Relaxed structures: MgZn3O4

Biaxial strain was applied to MgZn3O4 in the (0001) plane. Positive strain is tensile. The atoms and the rest of the lattice relaxed, so that the only stress is the imposed one.

MgZn3O4 (P3m1), -1% biaxial strain in the (0001) plane, relaxed in PBE (VASP):
{"group": "P3m1", "cell": {"a": 3.26, "c": 10.62}, "sites": [["Mg", "1b", "1/3", "2/3", 0.9983], ["O", "1b", "1/3", "2/3", 0.1861], ["O", "1b", "1/3", "2/3", 0.6906], ["O", "1c", "2/3", "1/3", 0.4391], ["O", "1c", "2/3", "1/3", 0.9419], ["Zn", "1b", "1/3", "2/3", 0.5014], ["Zn", "1c", "2/3", "1/3", 0.2501], ["Zn", "1c", "2/3", "1/3", 0.7532]]}

MgZn3O4 (P3m1), -0.5% biaxial strain in the (0001) plane, relaxed in PBE (VASP):
{"group": "P3m1", "cell": {"a": 3.276, "c": 10.571}, "sites": [["Mg", "1b", "1/3", "2/3", 0.9978], ["O", "1b", "1/3", "2/3", 0.1867], ["O", "1b", "1/3", "2/3", 0.6912], ["O", "1c", "2/3", "1/3", 0.4397], ["O", "1c", "2/3", "1/3", 0.9424], ["Zn", "1b", "1/3", "2/3", 0.5008], ["Zn", "1c", "2/3", "1/3", 0.2495], ["Zn", "1c", "2/3", "1/3", 0.7526]]}

MgZn3O4 (P3m1), +0.5% biaxial strain in the (0001) plane, relaxed in PBE (VASP):
{"group": "P3m1", "cell": {"a": 3.309, "c": 10.469}, "sites": [["Mg", "1b", "1/3", "2/3", 0.9967], ["O", "1b", "1/3", "2/3", 0.1879], ["O", "1b", "1/3", "2/3", 0.6925], ["O", "1c", "2/3", "1/3", 0.441], ["O", "1c", "2/3", "1/3", 0.9434], ["Zn", "1b", "1/3", "2/3", 0.4995], ["Zn", "1c", "2/3", "1/3", 0.2483], ["Zn", "1c", "2/3", "1/3", 0.7513]]}

MgZn3O4 (P3m1), +1% biaxial strain in the (0001) plane, relaxed in PBE (VASP):
{"group": "P3m1", "cell": {"a": 3.326, "c": 10.417}, "sites": [["Mg", "1b", "1/3", "2/3", 0.9961], ["O", "1b", "1/3", "2/3", 0.1886], ["O", "1b", "1/3", "2/3", 0.6931], ["O", "1c", "2/3", "1/3", 0.4416], ["O", "1c", "2/3", "1/3", 0.9439], ["Zn", "1b", "1/3", "2/3", 0.4989], ["Zn", "1c", "2/3", "1/3", 0.2477], ["Zn", "1c", "2/3", "1/3", 0.7507]]}

MgZn3O4 (P3m1), +1% biaxial strain in the (0001) plane, other dimensions held, relaxed in PBE (VASP):
{"group": "P3m1", "cell": {"a": 3.326, "c": 10.52}, "sites": [["Mg", "1b", "1/3", "2/3", 0.9967], ["O", "1b", "1/3", "2/3", 0.188], ["O", "1b", "1/3", "2/3", 0.6924], ["O", "1c", "2/3", "1/3", 0.441], ["O", "1c", "2/3", "1/3", 0.9432], ["Zn", "1b", "1/3", "2/3", 0.4995], ["Zn", "1c", "2/3", "1/3", 0.2484], ["Zn", "1c", "2/3", "1/3", 0.7513]]}
